Relaxed structures: Ca2Pd4SnSi3

In Ca2Pd4SnSi3, one Si atom in 12 (5-fold site) was replaced by Al, Ga or Ge. All runs used one cell of 40 atoms, in which the atoms and the lattice relaxed.

Ca2Pd4SnSi3 (P-4m2), relaxed in r2SCAN:
{"group": "P-4m2", "cell": {"a": 4.229, "c": 10.38}, "sites": [["Ca", "2g", 0, 0.5, 0.2414], ["Pd", "1a", 0, 0, 0], ["Pd", "1b", 0.5, 0.5, 0], ["Pd", "2g", 0, 0.5, 0.6506], ["Si", "1d", 0, 0, 0.5], ["Si", "2g", 0, 0.5, 0.8811], ["Sn", "1c", 0.5, 0.5, 0.5]]}

Ca2Pd4SnSi3 (P-4m2), relaxed in PBEsol:
{"group": "P-4m2", "cell": {"a": 4.2, "c": 10.332}, "sites": [["Ca", "2g", 0, 0.5, 0.2412], ["Pd", "1a", 0, 0, 0], ["Pd", "1b", 0.5, 0.5, 0], ["Pd", "2g", 0, 0.5, 0.6505], ["Si", "1d", 0, 0, 0.5], ["Si", "2g", 0, 0.5, 0.8804], ["Sn", "1c", 0.5, 0.5, 0.5]]}

Al substituting for Si (5-fold site) in Ca2Pd4SnSi3 (P-4m2), 1 in 12, relaxed in r2SCAN:
40
Lattice="0 8.47 0 -8.4685 0 0 4.2343 4.235 10.4095" pbc="T T T"
Pd -4.234 0.071 0.044
Pd -4.234 4.164 0.044
Pd -6.421 6.352 0.047
Pd -2.047 6.352 0.047
Si -6.353 4.232 1.241
Si -2.115 4.232 1.241
Si -6.353 8.473 1.241
Si -2.115 8.473 1.241
Ca -4.234 2.117 2.517
Ca 0 2.117 2.521
Ca -4.234 6.352 2.509
Ca 0 6.352 2.518
Pd -6.355 4.23 3.636
Pd -2.114 4.23 3.636
Pd -6.355 8.475 3.636
Pd -2.114 8.475 3.636
Sn -6.339 2.117 5.204
Sn -2.13 2.117 5.204
Si -4.234 4.234 5.19
Si 0 4.237 5.206
Sn -2.11 6.352 5.192
Sn 2.11 6.352 5.192
Si -4.234 8.471 5.19
Si 0 8.468 5.206
Pd -4.234 6.352 6.746
Pd 0 10.587 6.734
Pd 0 6.352 6.771
Pd -4.234 10.587 6.781
Ca -2.133 4.251 7.881
Ca 2.133 4.251 7.881
Ca -2.133 8.454 7.881
Ca 2.133 8.454 7.881
Si -4.234 6.352 9.144
Si 0 6.352 9.162
Si -4.234 10.587 9.167
Al 0 10.587 9.213
Pd -4.234 4.256 10.402
Pd -2.137 6.352 10.4
Pd 2.137 6.352 10.4
Pd -4.234 8.449 10.402

Al substituting for Si (5-fold site) in Ca2Pd4SnSi3 (P-4m2), 1 in 12, relaxed in PBEsol:
40
Lattice="0 8.4069 0 -8.406 0 0 4.203 4.2035 10.3674" pbc="T T T"
Pd -4.203 0.069 0.047
Pd -4.203 4.135 0.047
Pd -6.372 6.305 0.048
Pd -2.034 6.305 0.048
Si -6.308 4.199 1.246
Si -2.098 4.199 1.246
Si -6.308 8.411 1.246
Si -2.098 8.411 1.246
Ca -4.203 2.102 2.505
Ca 0 2.102 2.511
Ca -4.203 6.305 2.498
Ca 0 6.305 2.506
Pd -6.308 4.2 3.623
Pd -2.098 4.2 3.623
Pd -6.308 8.411 3.623
Pd -2.098 8.411 3.623
Sn -6.289 2.102 5.182
Sn -2.117 2.102 5.182
Si -4.203 4.204 5.171
Si 0 4.205 5.183
Sn -2.093 6.305 5.172
Sn 2.093 6.305 5.172
Si -4.203 8.407 5.171
Si 0 8.405 5.183
Pd -4.203 6.305 6.718
Pd 0 6.305 6.744
Pd 0 10.509 6.698
Pd -4.203 10.509 6.753
Ca -2.118 4.22 7.851
Ca 2.118 4.22 7.851
Ca -2.118 8.391 7.851
Ca 2.118 8.391 7.851
Si -4.203 6.305 9.098
Si 0 6.305 9.117
Si -4.203 10.509 9.123
Al 0 10.509 9.16
Pd -4.203 4.224 10.36
Pd -2.121 6.305 10.358
Pd 2.121 6.305 10.358
Pd -4.203 8.386 10.36

Ga substituting for Si (5-fold site) in Ca2Pd4SnSi3 (P-4m2), 1 in 12, relaxed in r2SCAN:
40
Lattice="0 8.4653 0 -8.4671 0 0 4.2336 4.2327 10.4164" pbc="T T T"
Pd -4.234 0.066 0.046
Pd -4.234 4.167 0.046
Pd -6.415 6.349 0.05
Pd -2.052 6.349 0.05
Si -6.352 4.229 1.243
Si -2.116 4.229 1.243
Si -6.352 8.469 1.243
Si -2.116 8.469 1.243
Ca -4.234 2.116 2.504
Ca 0 2.116 2.537
Ca -4.234 6.349 2.517
Ca 0 6.349 2.516
Pd -6.35 4.236 3.638
Pd -2.117 4.236 3.638
Pd -6.35 8.462 3.638
Pd -2.117 8.462 3.638
Sn -6.306 2.116 5.195
Sn -2.161 2.116 5.195
Si -4.234 4.237 5.2
Si 0 4.241 5.202
Sn -2.104 6.349 5.207
Sn 2.104 6.349 5.207
Si -4.234 8.461 5.2
Si 0 8.457 5.202
Pd 0 10.582 6.657
Pd -4.234 6.349 6.758
Pd 0 6.349 6.794
Pd -4.234 10.582 6.814
Ca -2.123 4.238 7.894
Ca 2.123 4.238 7.894
Ca -2.123 8.46 7.894
Ca 2.123 8.46 7.894
Si -4.234 6.349 9.153
Si 0 6.349 9.182
Si -4.234 10.582 9.193
Ga 0 10.582 9.158
Pd -4.234 4.256 10.414
Pd -2.139 6.349 10.409
Pd 2.139 6.349 10.409
Pd -4.234 8.442 10.414

Ga substituting for Si (5-fold site) in Ca2Pd4SnSi3 (P-4m2), 1 in 12, relaxed in PBEsol:
40
Lattice="0 8.4008 0 -8.4025 0 0 4.2013 4.2004 10.3772" pbc="T T T"
Pd -4.201 0.064 0.049
Pd -4.201 4.137 0.049
Pd -6.363 6.301 0.051
Pd -2.039 6.301 0.051
Si -6.305 4.196 1.248
Si -2.097 4.196 1.248
Si -6.305 8.406 1.248
Si -2.097 8.406 1.248
Ca -4.201 2.1 2.494
Ca 0 2.1 2.524
Ca -4.201 6.301 2.504
Ca 0 6.301 2.505
Pd -6.301 4.205 3.625
Pd -2.102 4.205 3.625
Pd -6.301 8.397 3.625
Pd -2.102 8.397 3.625
Sn -6.259 2.1 5.174
Sn -2.143 2.1 5.174
Si -4.201 4.206 5.183
Si 0 4.207 5.18
Sn -2.089 6.301 5.188
Sn 2.089 6.301 5.188
Si -4.201 8.396 5.183
Si 0 8.394 5.18
Pd 0 10.501 6.635
Pd -4.201 6.301 6.733
Pd 0 6.301 6.765
Pd -4.201 10.501 6.783
Ca -2.107 4.206 7.867
Ca 2.107 4.206 7.867
Ca -2.107 8.395 7.867
Ca 2.107 8.395 7.867
Si -4.201 6.301 9.109
Si 0 6.301 9.137
Si -4.201 10.501 9.149
Ga 0 10.501 9.114
Pd -4.201 4.223 10.374
Pd -2.121 6.301 10.37
Pd 2.121 6.301 10.37
Pd -4.201 8.378 10.374

Ge substituting for Si (5-fold site) in Ca2Pd4SnSi3 (P-4m2), 1 in 12, relaxed in r2SCAN:
40
Lattice="0 8.4676 0 -8.4742 0 0 4.2371 4.2338 10.3944" pbc="T T T"
Pd -4.237 0.041 0.031
Pd 0 0.016 0.003
Pd -4.237 4.193 0.031
Pd 0 4.218 0.003
Pd -6.395 6.351 0.035
Pd -2.079 6.351 0.035
Si -6.353 4.233 1.24
Si -2.121 4.233 1.24
Si -6.353 8.468 1.24
Si -2.121 8.468 1.24
Ca -4.237 2.117 2.495
Ca 0 2.117 2.53
Ca -4.237 6.351 2.514
Ca 0 6.351 2.514
Pd -6.355 4.242 3.633
Pd -2.119 4.242 3.633
Pd -6.355 8.459 3.633
Pd -2.119 8.459 3.633
Sn -6.302 2.117 5.176
Sn -2.172 2.117 5.176
Si -4.237 4.239 5.199
Si 0 4.247 5.186
Sn -2.113 6.351 5.206
Sn 2.113 6.351 5.206
Si -4.237 8.462 5.199
Si 0 8.455 5.186
Pd 0 10.585 6.611
Pd -4.237 6.351 6.766
Pd 0 6.351 6.773
Pd -4.237 10.585 6.799
Ca -2.117 4.231 7.887
Ca 2.117 4.231 7.887
Ca -2.117 8.47 7.887
Ca 2.117 8.47 7.887
Ge 0 10.585 9.101
Si -4.237 6.351 9.155
Si 0 6.351 9.165
Si -4.237 10.585 9.18
Pd -2.133 6.351 10.392
Pd 2.133 6.351 10.392

Ge substituting for Si (5-fold site) in Ca2Pd4SnSi3 (P-4m2), 1 in 12, relaxed in PBEsol:
40
Lattice="0 8.4078 0 -8.4144 0 0 4.2072 4.2039 10.3478" pbc="T T T"
Pd -4.207 0.032 0.029
Pd 0 0.014 0.005
Pd -4.207 4.172 0.029
Pd 0 4.19 0.005
Pd -6.34 6.306 0.032
Pd -2.075 6.306 0.032
Si -6.31 4.202 1.243
Si -2.104 4.202 1.243
Si -6.31 8.41 1.243
Si -2.104 8.41 1.243
Ca -4.207 2.102 2.481
Ca 0 2.102 2.521
Ca -4.207 6.306 2.501
Ca 0 6.306 2.499
Pd -6.308 4.214 3.619
Pd -2.106 4.214 3.619
Pd -6.308 8.398 3.619
Pd -2.106 8.398 3.619
Sn -6.255 2.102 5.152
Sn -2.159 2.102 5.152
Si -4.207 4.211 5.177
Si 0 4.216 5.158
Sn -2.098 6.306 5.184
Sn 2.098 6.306 5.184
Si -4.207 8.4 5.177
Si 0 8.395 5.158
Pd 0 10.51 6.58
Pd -4.207 6.306 6.735
Pd 0 6.306 6.742
Pd -4.207 10.51 6.77
Ca -2.104 4.203 7.853
Ca 2.104 4.203 7.853
Ca -2.104 8.409 7.853
Ca 2.104 8.409 7.853
Ge 0 10.51 9.043
Si -4.207 6.306 9.108
Si 0 6.306 9.117
Si -4.207 10.51 9.136
Pd -2.115 6.306 10.346
Pd 2.115 6.306 10.346
